Relaxed structures: Si3CGe2

One point defect at a time was put into Si3CGe2: Ge-on-Si antisite (next to 2 C); Ge vacancy. The perfect cell has 30 atoms. Its lattice was held, and the atoms relaxed.

A neutral Ge-on-Si antisite (next to 2 C) in Si3CGe2 (I-4m2), 30-atom cell, relaxed in LDA (GPAW):
30
Lattice="-7.185 3.5925 0 -3.5925 -7.185 0 -1.7962 5.3887 7.7712" pbc="T T T"
Si -7.208 -3.588 0
Si -3.57 -0.004 0
Si -7.185 3.592 0.008
Ge -5.39 -3.662 1.408
Ge -8.981 0 1.446
Ge -5.388 0.069 1.408
Ge -8.989 -3.581 1.466
Ge -1.789 -0.011 1.466
Si -9.022 -1.786 2.927
Ge -5.389 -1.796 2.858
Si -8.941 1.786 2.927
Si -5.377 1.806 2.934
Si -1.808 1.787 2.934
C -7.278 -1.793 3.922
C -3.499 -1.8 3.922
C -7.163 1.789 3.891
C -3.592 1.796 3.893
C -7.207 5.396 3.891
Si -10.767 0.008 4.861
Si -7.195 -0.008 4.861
Si -3.572 -0.013 4.855
Si -7.185 3.592 4.852
Si -3.613 3.605 4.855
Ge -8.981 0 6.333
Ge -5.38 -0.021 6.304
Ge -8.973 3.598 6.326
Ge -5.397 3.587 6.326
Ge -8.99 7.206 6.304
Si -5.379 1.78 7.752
Si -8.991 5.405 7.752

A neutral Ge vacancy in Si3CGe2 (I-4m2), 30-atom cell, relaxed in LDA (GPAW):
29
Lattice="-7.185 3.5925 0 -3.5925 -7.185 0 -1.7962 5.3887 7.7712" pbc="T T T"
Si -3.592 0 0.039
Si -6.634 -3.584 0.055
Si -4.143 -3.601 0.055
Ge -8.703 -3.65 1.395
Ge -9.26 0.058 1.395
Ge -5.472 -0.267 1.467
Ge -1.713 0.267 1.467
Si -5.411 -2.207 2.949
Si -8.981 -1.796 2.888
Si -5.38 1.695 2.888
Si -8.99 1.898 2.888
Si -1.774 2.207 2.949
C -7.185 1.796 3.827
C -7.225 -1.873 3.875
C -3.595 -1.803 3.881
C -3.59 1.803 3.881
C -7.145 5.465 3.875
Si -7.177 -0.074 4.811
Si -3.592 0 4.823
Si -7.193 3.667 4.811
Si -10.726 0.046 4.888
Si -3.644 3.547 4.888
Ge -5.39 0.065 6.321
Ge -8.98 3.527 6.321
Ge -8.981 7.185 6.327
Ge -8.932 0.037 6.373
Ge -5.438 3.556 6.373
Si -12.421 1.833 7.759
Si -9.134 5.352 7.759
